Orthorhombic GdPdZn2Al from first principles

GdPdZn2Al was derived from LaPdZn2Al (Imm2) by replacing La by Gd.

PBEsol: plane-wave DFT, gave the structure
HSE06: hybrid DFT, relaxed for itself
MACE-MPA-0: machine-learned potential, relaxed for itself

Computing times, on virtual CPUs of a shared AMD EPYC server
Method | k-points | One run
PBEsol | 9×9×9 | 63 s on 4 CPUs
r2SCAN | 9×9×9 | 1.7 min on 1 CPU
HSE06 | 7×7×7 | 77 s on 8 CPUs
HSEsol | 7×7×7 | 72 s on 6 CPUs
MACE-MPA-0 | n/a | under 1 s on 1 CPU
One run is the wall time to compute the 5-atom cell from scratch, at fixed geometry with those k-points, plus any analysis of its bands, orbitals and charges, which differs between methods.

PBEsol: Without U the 4f levels lie too near the Fermi level. HSE06: An open 4f shell can settle in one of several states, which need not be the lowest. HSE06 tends to make a metal's bands too wide and its moments too large, so a GGA is often nearer to measurement. The density of states is a broadened average over interpolated bands, and can be 20% or more from the value at the Fermi level itself. Bulk GdPdZn2Al was computed with parallel spins. At its relaxed geometry under PBEsol, the lower of two antiparallel starts ends within 15 meV per magnetic atom, so the true order is left open.

The crystal is orthorhombic (Imm2). Its primitive cell in extended XYZ format, in Å:
5
Lattice="-3.9225 0 0 0 4.0849 0 1.9612 -2.0425 -5.6324" pbc="T T T"
Al 0 2.042 -2.81
Zn 0 0 -4.405
Zn -1.961 0 -2.825
Pd -1.961 2.042 -1.262
Gd 0 0 -0.01

Property | PBEsol | HSE06 | MACE-MPA-0
Formation energy (eV/atom) | −0.540 | −0.584 | −0.544
Spin moment per atom (μB) | 1.42 | 1.49 | n/a
Volume per atom (Å³) | 18.05 | 18.85 | 18.85
Bulk modulus (GPa) | 93 | 86 | 74
Density of states at E_F (states/eV per atom) | 0.60 | 0.46 | n/a
Shear modulus (GPa) | 22 | 24 | 19

It has no band gap in PBEsol, and the states at the Fermi level are mainly Gd d and Al p. It has none in HSE06 or HSEsol either.

At 0 K, PBEsol finds no imaginary vibration at the zone centre, though the hybrid HSEsol in a DFT program finds almost no stiffness against one strain.